Relaxed structures: NaLaTi2O6

Shear strain was applied to NaLaTi2O6 between [110] and [001]. The strain is the decrease of the right angle between them, in hundredths of a radian. Only the atoms relaxed in the strained cells.

NaLaTi2O6 (P4/mmm), +1.12% shear strain between [110] and [001], relaxed in PBEsol (VASP):
{"group": "C2/m", "cell": {"a": 5.446, "b": 5.446, "c": 7.793, "beta": 90.64}, "sites": [["La", "2a", 0, 0, 0], ["Na", "2c", 0, 0, 0.5], ["O", "2b", 0, 0.5, 0], ["O", "2d", 0, 0.5, 0.5], ["O", "8j", 0.2471, 0.2493, 0.7679], ["Ti", "4i", 0.0016, 0.5, 0.2589]]}

NaLaTi2O6 (P4/mmm), +2.25% shear strain between [110] and [001], relaxed in PBEsol (VASP):
{"group": "C2/m", "cell": {"a": 5.446, "b": 5.446, "c": 7.793, "beta": 91.29}, "sites": [["La", "2a", 0, 0, 0], ["Na", "2c", 0, 0, 0.5], ["O", "2b", 0, 0.5, 0], ["O", "2d", 0, 0.5, 0.5], ["O", "8j", 0.2445, 0.2487, 0.768], ["Ti", "4i", 0.0032, 0.5, 0.2589]]}

NaLaTi2O6 (P4/mmm), +3.38% shear strain between [110] and [001], relaxed in PBEsol (VASP):
{"group": "C2/m", "cell": {"a": 5.447, "b": 5.446, "c": 7.794, "beta": 91.94}, "sites": [["La", "2a", 0, 0, 0], ["Na", "2c", 0, 0, 0.5], ["O", "2b", 0, 0.5, 0], ["O", "2d", 0, 0.5, 0.5], ["O", "8j", 0.2418, 0.2481, 0.768], ["Ti", "4i", 0.0048, 0.5, 0.2589]]}
